Relaxed structures: Cu2Al3

Shear strain was applied to Cu2Al3 between [11-20] and [0001]. The strain is the decrease of the right angle between them, in hundredths of a radian. Only the atoms relaxed in the strained cells.

Cu2Al3 (P-3m1), relaxed in LDA (VASP):
{"group": "P-3m1", "cell": {"a": 4.064, "c": 4.946}, "sites": [["Al", "1a", 0, 0, 0], ["Al", "2d", "1/3", "2/3", 0.6493], ["Cu", "2d", "1/3", "2/3", 0.1585]]}

Cu2Al3 (P-3m1), +1.2% shear strain between [11-20] and [0001], relaxed in r2SCAN (our DFT code):
{"group": "P-1", "cell": {"a": 4.102, "b": 4.102, "c": 4.991, "alpha": 90.34, "beta": 90.34, "gamma": 120.0}, "sites": [["Al", "1a", 0, 0, 0], ["Al", "2i", 0.3335, 0.6668, 0.65], ["Cu", "2i", 0.3326, 0.666, 0.16]]}

Cu2Al3 (P-3m1), +1.2% shear strain between [11-20] and [0001], relaxed in PBEsol (our DFT code):
{"group": "P-1", "cell": {"a": 4.098, "b": 4.098, "c": 4.984, "alpha": 90.34, "beta": 90.34, "gamma": 120.0}, "sites": [["Al", "1a", 0, 0, 0], ["Al", "2i", 0.3334, 0.6667, 0.6487], ["Cu", "2i", 0.3328, 0.6661, 0.1579]]}

Cu2Al3 (P-3m1), +1.2% shear strain between [11-20] and [0001], relaxed in LDA (VASP):
{"group": "P-1", "cell": {"a": 4.064, "b": 4.064, "c": 4.946, "alpha": 90.34, "beta": 90.34, "gamma": 120.0}, "sites": [["Al", "1a", 0, 0, 0], ["Al", "2i", 0.3334, 0.6667, 0.6492], ["Cu", "2i", 0.3327, 0.6661, 0.1584]]}

Cu2Al3 (P-3m1), +1.2% shear strain between [11-20] and [0001], relaxed in HSE06 (our DFT code):
{"group": "P-1", "cell": {"a": 4.123, "b": 4.123, "c": 5.024, "alpha": 90.34, "beta": 90.34, "gamma": 120.0}, "sites": [["Al", "1a", 0, 0, 0], ["Al", "2i", 0.3334, 0.6667, 0.6484], ["Cu", "2i", 0.3328, 0.6661, 0.1579]]}

Cu2Al3 (P-3m1), +2.4% shear strain between [11-20] and [0001], relaxed in r2SCAN (our DFT code):
{"group": "P-1", "cell": {"a": 4.102, "b": 4.102, "c": 4.991, "alpha": 90.69, "beta": 90.69, "gamma": 120.0}, "sites": [["Al", "1a", 0, 0, 0], ["Al", "2i", 0.3336, 0.6668, 0.65], ["Cu", "2i", 0.3319, 0.6653, 0.1599]]}

Cu2Al3 (P-3m1), +2.4% shear strain between [11-20] and [0001], relaxed in PBEsol (our DFT code):
{"group": "P-1", "cell": {"a": 4.098, "b": 4.098, "c": 4.984, "alpha": 90.69, "beta": 90.69, "gamma": 120.0}, "sites": [["Al", "1a", 0, 0, 0], ["Al", "2i", 0.3334, 0.6667, 0.6486], ["Cu", "2i", 0.3322, 0.6656, 0.1578]]}

Cu2Al3 (P-3m1), +2.4% shear strain between [11-20] and [0001], relaxed in LDA (VASP):
{"group": "P-1", "cell": {"a": 4.064, "b": 4.064, "c": 4.946, "alpha": 90.69, "beta": 90.69, "gamma": 120.0}, "sites": [["Al", "1a", 0, 0, 0], ["Al", "2i", 0.3335, 0.6667, 0.6492], ["Cu", "2i", 0.332, 0.6654, 0.1584]]}

Cu2Al3 (P-3m1), +2.4% shear strain between [11-20] and [0001], relaxed in HSE06 (our DFT code):
{"group": "P-1", "cell": {"a": 4.123, "b": 4.123, "c": 5.025, "alpha": 90.69, "beta": 90.69, "gamma": 120.0}, "sites": [["Al", "1a", 0, 0, 0], ["Al", "2i", 0.3334, 0.6667, 0.6484], ["Cu", "2i", 0.3321, 0.6655, 0.1578]]}

Cu2Al3 (P-3m1), +3.6% shear strain between [11-20] and [0001], relaxed in r2SCAN (our DFT code):
{"group": "P-1", "cell": {"a": 4.102, "b": 4.102, "c": 4.992, "alpha": 91.03, "beta": 91.03, "gamma": 119.99}, "sites": [["Al", "1a", 0, 0, 0], ["Al", "2i", 0.3336, 0.6667, 0.6498], ["Cu", "2i", 0.3311, 0.6646, 0.1598]]}

Cu2Al3 (P-3m1), +3.6% shear strain between [11-20] and [0001], relaxed in PBEsol (our DFT code):
{"group": "P-1", "cell": {"a": 4.098, "b": 4.098, "c": 4.985, "alpha": 91.03, "beta": 91.03, "gamma": 119.99}, "sites": [["Al", "1a", 0, 0, 0], ["Al", "2i", 0.3333, 0.6666, 0.6485], ["Cu", "2i", 0.3315, 0.665, 0.1576]]}

Cu2Al3 (P-3m1), +3.6% shear strain between [11-20] and [0001], relaxed in LDA (VASP):
{"group": "P-1", "cell": {"a": 4.064, "b": 4.064, "c": 4.947, "alpha": 91.03, "beta": 91.03, "gamma": 119.99}, "sites": [["Al", "1a", 0, 0, 0], ["Al", "2i", 0.3335, 0.6667, 0.649], ["Cu", "2i", 0.3312, 0.6648, 0.1582]]}

Cu2Al3 (P-3m1), +3.6% shear strain between [11-20] and [0001], relaxed in HSE06 (our DFT code):
{"group": "P-1", "cell": {"a": 4.123, "b": 4.123, "c": 5.025, "alpha": 91.03, "beta": 91.03, "gamma": 119.99}, "sites": [["Al", "1a", 0, 0, 0], ["Al", "2i", 0.3332, 0.6665, 0.6482], ["Cu", "2i", 0.3316, 0.6649, 0.1575]]}
